Relaxed structures: TaSnS2

One point defect at a time was put into TaSnS2: Ta vacancy; O interstitial. The perfect cell has 32 atoms. Its lattice was held, and the atoms relaxed.

A neutral Ta vacancy in TaSnS2 (P63/mmc), 32-atom cell, relaxed in r2SCAN:
{"group": "P-6m2", "cell": {"a": 6.646, "c": 17.526}, "sites": [["S", "2i", "2/3", "1/3", 0.0881], ["S", "2i", "2/3", "1/3", 0.4153], ["S", "6n", 0.1666, 0.3331, 0.4118], ["S", "6n", 0.167, 0.3339, 0.089], ["Sn", "2i", "2/3", "1/3", 0.2487], ["Sn", "6n", 0.169, 0.3381, 0.256], ["Ta", "1c", "1/3", "2/3", 0], ["Ta", "3j", 0.3302, 0.1651, 0], ["Ta", "3k", 0.0206, 0.5103, 0.5]]}

A neutral Ta vacancy in TaSnS2 (P63/mmc), 32-atom cell, relaxed in PBE:
{"group": "P-6m2", "cell": {"a": 6.672, "c": 17.684}, "sites": [["S", "2i", "2/3", "1/3", 0.0876], ["S", "2i", "2/3", "1/3", 0.4154], ["S", "6n", 0.1665, 0.3329, 0.4124], ["S", "6n", 0.1669, 0.3339, 0.0886], ["Sn", "2i", "2/3", "1/3", 0.2495], ["Sn", "6n", 0.1688, 0.3376, 0.2574], ["Ta", "1c", "1/3", "2/3", 0], ["Ta", "3j", 0.3302, 0.1651, 0], ["Ta", "3k", 0.0185, 0.5092, 0.5]]}

A neutral O interstitial in TaSnS2 (P63/mmc), 32-atom cell, relaxed in r2SCAN:
{"group": "P3", "cell": {"a": 6.646, "c": 17.526}, "sites": [["O", "1b", "1/3", "2/3", 0.4964], ["S", "1a", 0, 0, 0.1602], ["S", "1a", 0, 0, 0.3373], ["S", "1a", 0, 0, 0.6583], ["S", "1a", 0, 0, 0.8347], ["S", "3d", 0.0003, 0.5014, 0.6577], ["S", "3d", 0.0004, 0.5003, 0.8352], ["S", "3d", 0.0005, 0.5004, 0.16], ["S", "3d", 0.4995, 0.4983, 0.3372], ["Sn", "1a", 0, 0, 0.4977], ["Sn", "1a", 0, 0, 0.9974], ["Sn", "3d", 0.0003, 0.4999, 0.9979], ["Sn", "3d", 0.4564, 0.4371, 0.4976], ["Ta", "1b", "1/3", "2/3", 0.7463], ["Ta", "1c", "2/3", "1/3", 0.2481], ["Ta", "3d", 0.1663, 0.3335, 0.2488], ["Ta", "3d", 0.3351, 0.1673, 0.7466]]}

A neutral O interstitial in TaSnS2 (P63/mmc), 32-atom cell, relaxed in PBE:
{"group": "P3", "cell": {"a": 6.672, "c": 17.684}, "sites": [["O", "1b", "1/3", "2/3", 0.4964], ["S", "1a", 0, 0, 0.1601], ["S", "1a", 0, 0, 0.3364], ["S", "1a", 0, 0, 0.6591], ["S", "1a", 0, 0, 0.835], ["S", "3d", 0.0004, 0.5003, 0.8354], ["S", "3d", 0.0007, 0.5005, 0.1598], ["S", "3d", 0.499, 0.4987, 0.6588], ["S", "3d", 0.4999, 0.4981, 0.3361], ["Sn", "1a", 0, 0, 0.4974], ["Sn", "1a", 0, 0, 0.9977], ["Sn", "3d", 0.0002, 0.4999, 0.9978], ["Sn", "3d", 0.4631, 0.442, 0.4978], ["Ta", "1b", "1/3", "2/3", 0.7468], ["Ta", "1c", "2/3", "1/3", 0.2473], ["Ta", "3d", 0.1664, 0.3337, 0.2482], ["Ta", "3d", 0.3345, 0.167, 0.7472]]}
